Relaxed structures: HfPd2In

In strained HfPd2In, one In atom in 8 was replaced by Mg or Pb. All runs used one cell of 32 atoms, in which the atoms and the lattice normal to the strained plane relaxed.

Mg substituting for In in HfPd2In (P4/mmm), under +1.6% of biaxial strain in the (001) plane (on the ordered crystal's own axes), 1 in 8, relaxed in r2SCAN:
{"group": "I4/mmm", "cell": {"a": 9.62, "c": 12.61}, "sites": [["Hf", "4d", 0, 0.5, 0.25], ["Hf", "4e", 0, 0, 0.2476], ["Hf", "8f", 0.25, 0.25, 0.25], ["In", "2a", 0, 0, 0], ["In", "4c", 0, 0.5, 0], ["In", "8h", 0.2457, 0.2457, 0.5], ["Mg", "2b", 0, 0, 0.5], ["Pd", "16n", 0, 0.2462, 0.3644], ["Pd", "16n", 0, 0.2522, 0.1341]]}

Pb substituting for In in HfPd2In (P4/mmm), under +1.6% of biaxial strain in the (001) plane (on the ordered crystal's own axes), 1 in 8, relaxed in r2SCAN:
{"group": "I4/mmm", "cell": {"a": 9.62, "c": 12.703}, "sites": [["Hf", "4d", 0, 0.5, 0.25], ["Hf", "4e", 0, 0, 0.2543], ["Hf", "8f", 0.25, 0.25, 0.25], ["In", "2a", 0, 0, 0], ["In", "4c", 0, 0.5, 0], ["In", "8h", 0.2473, 0.2473, 0], ["Pb", "2b", 0, 0, 0.5], ["Pd", "16n", 0, 0.2458, 0.1369], ["Pd", "16n", 0, 0.2603, 0.3624]]}

Pb substituting for In in HfPd2In (P4/mmm), under +1.6% of biaxial strain in the (001) plane (on the ordered crystal's own axes), 1 in 8, relaxed in HSE12s:
{"group": "I4/mmm", "cell": {"a": 9.62, "c": 12.766}, "sites": [["Hf", "4d", 0, 0.5, 0.25], ["Hf", "4e", 0, 0, 0.2545], ["Hf", "8f", 0.25, 0.25, 0.25], ["In", "2a", 0, 0, 0], ["In", "4c", 0, 0.5, 0], ["In", "8h", 0.2461, 0.2461, 0], ["Pb", "2b", 0, 0, 0.5], ["Pd", "16n", 0, 0.246, 0.1381], ["Pd", "16n", 0, 0.2597, 0.363]]}
